Relaxed structures: Pb2HfNbO6

A uniaxial stress strained Pb2HfNbO6 along [100]. Positive strain is tensile. The atoms and the rest of the lattice relaxed, so that the only stress is the imposed one.

Pb2HfNbO6 (P4/mmm), -1% uniaxial strain along [100], relaxed in LDA (VASP):
{"group": "Pmmm", "cell": {"a": 4.002, "b": 4.052, "c": 8.119}, "sites": [["Hf", "1f", 0.5, 0.5, 0], ["Nb", "1h", 0.5, 0.5, 0.5], ["O", "1b", 0.5, 0, 0], ["O", "1d", 0.5, 0, 0.5], ["O", "1e", 0, 0.5, 0], ["O", "1g", 0, 0.5, 0.5], ["O", "2t", 0.5, 0.5, 0.2537], ["Pb", "2q", 0, 0, 0.2474]]}

Pb2HfNbO6 (P4/mmm), -2% uniaxial strain along [100], relaxed in LDA (VASP):
{"group": "Pmmm", "cell": {"a": 3.962, "b": 4.062, "c": 8.139}, "sites": [["Hf", "1f", 0.5, 0.5, 0], ["Nb", "1h", 0.5, 0.5, 0.5], ["O", "1b", 0.5, 0, 0], ["O", "1d", 0.5, 0, 0.5], ["O", "1e", 0, 0.5, 0], ["O", "1g", 0, 0.5, 0.5], ["O", "2t", 0.5, 0.5, 0.2537], ["Pb", "2q", 0, 0, 0.2473]]}

Pb2HfNbO6 (P4/mmm), -3% uniaxial strain along [100], relaxed in LDA (VASP):
{"group": "Pmmm", "cell": {"a": 3.922, "b": 4.071, "c": 8.159}, "sites": [["Hf", "1f", 0.5, 0.5, 0], ["Nb", "1h", 0.5, 0.5, 0.5], ["O", "1b", 0.5, 0, 0], ["O", "1d", 0.5, 0, 0.5], ["O", "1e", 0, 0.5, 0], ["O", "1g", 0, 0.5, 0.5], ["O", "2t", 0.5, 0.5, 0.2536], ["Pb", "2q", 0, 0, 0.2473]]}

Pb2HfNbO6 (P4/mmm), -3% uniaxial strain along [100], other dimensions held, relaxed in LDA (VASP):
{"group": "Pmmm", "cell": {"a": 3.922, "b": 4.043, "c": 8.1}, "sites": [["Hf", "1f", 0.5, 0.5, 0], ["Nb", "1h", 0.5, 0.5, 0.5], ["O", "1b", 0.5, 0, 0], ["O", "1d", 0.5, 0, 0.5], ["O", "1e", 0, 0.5, 0], ["O", "1g", 0, 0.5, 0.5], ["O", "2t", 0.5, 0.5, 0.2535], ["Pb", "2q", 0, 0, 0.2472]]}
